Relaxed structures: Co4HfZrSi4

Hydrostatic pressure was applied to Co4HfZrSi4. The atoms and the lattice relaxed at each pressure.

Co4HfZrSi4 (Cmmm), relaxed in PBE (GPAW):
{"group": "Cmmm", "cell": {"a": 5.29, "b": 9.663, "c": 5.29}, "sites": [["Co", "8m", 0.25, 0.25, 0.2496], ["Hf", "2a", 0, 0, 0], ["Si", "4i", 0, 0.379, 0], ["Si", "4j", 0, 0.1214, 0.5], ["Zr", "2c", 0, 0.5, 0.5]]}

Co4HfZrSi4 (Cmmm), at 2.5 GPa, relaxed in PBE (GPAW):
{"group": "Cmmm", "cell": {"a": 5.267, "b": 9.625, "c": 5.266}, "sites": [["Co", "8m", 0.25, 0.25, 0.2496], ["Hf", "2a", 0, 0, 0], ["Si", "4i", 0, 0.3791, 0], ["Si", "4j", 0, 0.1212, 0.5], ["Zr", "2c", 0, 0.5, 0.5]]}

Co4HfZrSi4 (Cmmm), at 5 GPa, relaxed in PBE (GPAW):
{"group": "Cmmm", "cell": {"a": 5.245, "b": 9.589, "c": 5.244}, "sites": [["Co", "8m", 0.25, 0.25, 0.2496], ["Hf", "2a", 0, 0, 0], ["Si", "4i", 0, 0.3793, 0], ["Si", "4j", 0, 0.121, 0.5], ["Zr", "2c", 0, 0.5, 0.5]]}

Co4HfZrSi4 (Cmmm), at 10 GPa, relaxed in PBE (GPAW):
{"group": "Cmmm", "cell": {"a": 5.204, "b": 9.522, "c": 5.204}, "sites": [["Co", "8m", 0.25, 0.25, 0.2497], ["Hf", "2a", 0, 0, 0], ["Si", "4i", 0, 0.3796, 0], ["Si", "4j", 0, 0.1207, 0.5], ["Zr", "2c", 0, 0.5, 0.5]]}
